Relaxed structures: Zr2Ti2CrN5

Films of Zr2Ti2CrN5 with (110) faces were cut to different thicknesses. Each has the bulk's composition, and bare surfaces. Indices refer to the conventional cell of the ordered crystal (I4/mmm). The in-plane lattice was held at the bulk's, and all atoms relaxed.

Zr2Ti2CrN5 (I4/mmm), spin-polarized, relaxed in PBEsol:
{"group": "I4/mmm", "cell": {"a": 3.091, "c": 21.659}, "sites": [["Cr", "2a", 0, 0, 0], ["N", "2b", 0, 0, 0.5], ["N", "4e", 0, 0, 0.0993], ["N", "4e", 0, 0, 0.2976], ["Ti", "4e", 0, 0, 0.2038], ["Zr", "4e", 0, 0, 0.401]]}

The (110) surface of Zr2Ti2CrN5 (I4/mmm), 4.4 Å film, spin-polarized, relaxed in r2SCAN:
20
Lattice="11.1593 0.0021 0 -0.8725 4.3237 0 0 0 15.1855" pbc="T T F"
N 0 0 6.425
Zr 2.14 0.432 6.49
N 4.342 0.876 6.451
N 5.945 3.45 6.451
Zr 8.146 3.894 6.49
N 8.589 1.733 6.576
Cr -0.436 2.162 6.555
N 1.698 2.593 6.576
Ti 6.338 1.279 6.659
Ti 3.949 3.047 6.659
Ti 4.385 0.885 8.526
Ti 5.902 3.441 8.526
Cr 0 0 8.631
N 2.134 0.431 8.609
N 8.153 3.895 8.609
N 6.382 1.288 8.735
Zr 8.583 1.732 8.696
Zr 1.704 2.594 8.696
N 3.905 3.038 8.735
N -0.436 2.162 8.76

The (110) surface of Zr2Ti2CrN5 (I4/mmm), 6.6 Å film, spin-polarized, relaxed in r2SCAN:
30
Lattice="11.1593 0.0021 0 -0.8725 4.3237 0 0 0 17.3711" pbc="T T F"
N 8.569 1.729 6.387
N 1.718 2.596 6.387
N 0 0 6.539
Zr 2.151 0.434 6.525
N 4.354 0.879 6.496
Cr -0.436 2.162 6.459
N 5.932 3.447 6.496
Zr 8.136 3.892 6.525
Ti 6.341 1.28 6.711
Ti 3.946 3.046 6.711
Cr 0 0 8.686
N 2.119 0.428 8.686
Ti 4.339 0.876 8.686
N 6.402 1.292 8.686
Zr 8.64 1.744 8.686
N -0.436 2.162 8.686
Zr 1.647 2.582 8.686
N 3.885 3.034 8.686
Ti 5.947 3.45 8.686
N 8.168 3.898 8.686
Ti 6.341 1.28 10.66
Ti 3.946 3.046 10.66
N 0 0 10.832
Zr 2.151 0.434 10.846
Zr 8.136 3.892 10.846
N 4.354 0.879 10.876
Cr -0.436 2.162 10.912
N 5.932 3.447 10.876
N 8.569 1.729 10.984
N 1.718 2.596 10.984

The (110) surface of Zr2Ti2CrN5 (I4/mmm), 6.6 Å film, spin-polarized, relaxed in PBEsol:
30
Lattice="11.048 -0.0001 0 -0.8647 4.2847 0 0 0 17.3711" pbc="T T F"
N 8.499 1.715 6.396
N 1.685 2.57 6.396
N 0 0 6.545
Zr 2.109 0.426 6.548
N 4.315 0.871 6.511
N 5.868 3.414 6.511
Zr 8.074 3.859 6.548
Cr -0.432 2.142 6.571
Ti 6.298 1.271 6.718
Ti 3.885 3.014 6.718
Cr 0 0 8.686
N 2.102 0.424 8.686
Ti 4.288 0.865 8.686
N 6.329 1.277 8.686
Zr 8.543 1.724 8.686
N -0.432 2.142 8.686
Zr 1.64 2.561 8.686
N 3.855 3.007 8.686
Ti 5.895 3.419 8.686
N 8.081 3.86 8.686
Ti 6.298 1.271 10.653
Ti 3.885 3.014 10.653
N 0 0 10.826
Zr 2.109 0.426 10.823
Cr -0.432 2.142 10.8
Zr 8.074 3.859 10.823
N 4.315 0.871 10.86
N 5.868 3.414 10.86
N 8.499 1.715 10.975
N 1.685 2.57 10.975

The (110) surface of Zr2Ti2CrN5 (I4/mmm), 8.7 Å film, spin-polarized, relaxed in r2SCAN:
40
Lattice="11.1593 0.0021 0 -0.8725 4.3237 0 0 0 19.5566" pbc="T T F"
N 8.548 1.725 6.4
Cr -0.436 2.162 6.372
N 1.739 2.601 6.4
N 0 0 6.493
Zr 2.156 0.435 6.493
Zr 8.131 3.891 6.493
N 4.358 0.879 6.552
N 5.929 3.446 6.552
Ti 6.338 1.279 6.734
Ti 3.949 3.047 6.734
Cr 0 0 8.641
N 2.115 0.427 8.593
N 8.172 3.899 8.593
N 6.404 1.292 8.682
Zr 8.649 1.745 8.699
Zr 1.638 2.58 8.699
N 3.883 3.033 8.682
Ti 4.347 0.877 8.773
N -0.436 2.162 8.772
Ti 5.94 3.449 8.773
N 0 0 10.785
Ti 6.376 1.287 10.783
Ti 3.91 3.039 10.783
Zr 2.074 0.418 10.858
N 4.319 0.872 10.875
Cr -0.436 2.162 10.916
N 5.968 3.454 10.875
Zr 8.213 3.907 10.858
N 8.608 1.737 10.964
N 1.678 2.589 10.964
Ti 4.385 0.885 12.822
Ti 5.902 3.441 12.822
N 6.365 1.285 13.004
N 3.921 3.041 13.004
Zr 8.567 1.729 13.063
N -0.436 2.162 13.064
Zr 1.72 2.597 13.063
Cr 0 0 13.184
N 2.175 0.439 13.157
N 8.111 3.887 13.157

The (110) surface of Zr2Ti2CrN5 (I4/mmm), 8.7 Å film, spin-polarized, relaxed in PBEsol:
40
Lattice="11.048 -0.0001 0 -0.8647 4.2847 0 0 0 19.5566" pbc="T T F"
N 8.475 1.71 6.418
N 1.709 2.574 6.418
N 0 0 6.529
Zr 2.116 0.427 6.522
Cr -0.432 2.142 6.524
Zr 8.067 3.858 6.522
N 4.318 0.871 6.57
N 5.865 3.413 6.57
Ti 6.296 1.271 6.75
Ti 3.887 3.014 6.75
N 2.098 0.423 8.607
N 8.085 3.861 8.607
Cr 0 0 8.66
N 6.333 1.278 8.696
Zr 8.561 1.728 8.712
N -0.432 2.142 8.735
Zr 1.622 2.557 8.712
N 3.85 3.007 8.696
Ti 4.295 0.867 8.771
Ti 5.888 3.418 8.771
N 0 0 10.822
Zr 2.054 0.415 10.845
Ti 6.321 1.276 10.785
Ti 3.863 3.009 10.785
Zr 8.129 3.87 10.845
N 4.282 0.864 10.861
N 8.517 1.719 10.949
Cr -0.432 2.142 10.896
N 1.666 2.566 10.949
N 5.901 3.42 10.861
Ti 4.319 0.872 12.807
Ti 5.864 3.413 12.807
Cr 0 0 13.032
N 6.297 1.271 12.987
Zr 8.5 1.715 13.034
N -0.432 2.142 13.027
Zr 1.684 2.569 13.034
N 3.886 3.014 12.987
N 2.141 0.432 13.139
N 8.042 3.853 13.139
